Relaxed structures: ZnSnBi2

In ZnSnBi2, every Zn atom was replaced by Cu, Hg or Pb. Each began in the structure of ZnSnBi2, and the atoms and the lattice relaxed within its symmetry.

ZnSnBi2 (I-42d), relaxed in PBEsol (VASP):
{"group": "I-42d", "cell": {"a": 6.466, "c": 13.053}, "sites": [["Bi", "8d", 0.2214, 0.75, 0.125], ["Sn", "4b", 0, 0, 0.5], ["Zn", "4a", 0, 0, 0]]}

CuSnBi2 (I-42d), relaxed in PBEsol (VASP):
{"group": "I-42d", "cell": {"a": 6.348, "c": 12.668}, "sites": [["Bi", "8d", 0.2031, 0.75, 0.125], ["Cu", "4a", 0, 0, 0], ["Sn", "4b", 0, 0, 0.5]]}

HgSnBi2 (I-42d), relaxed in PBEsol (VASP):
{"group": "I-42d", "cell": {"a": 6.736, "c": 13.316}, "sites": [["Bi", "8d", 0.2442, 0.75, 0.125], ["Hg", "4a", 0, 0, 0], ["Sn", "4b", 0, 0, 0.5]]}

PbSnBi2 (I-42d), unstable to distortion according to a learned potential, relaxed in PBEsol (VASP):
{"group": "I-42d", "cell": {"a": 7.202, "c": 13.14}, "sites": [["Bi", "8d", 0.2308, 0.75, 0.625], ["Pb", "4a", 0, 0, 0], ["Sn", "4b", 0, 0, 0.5]]}
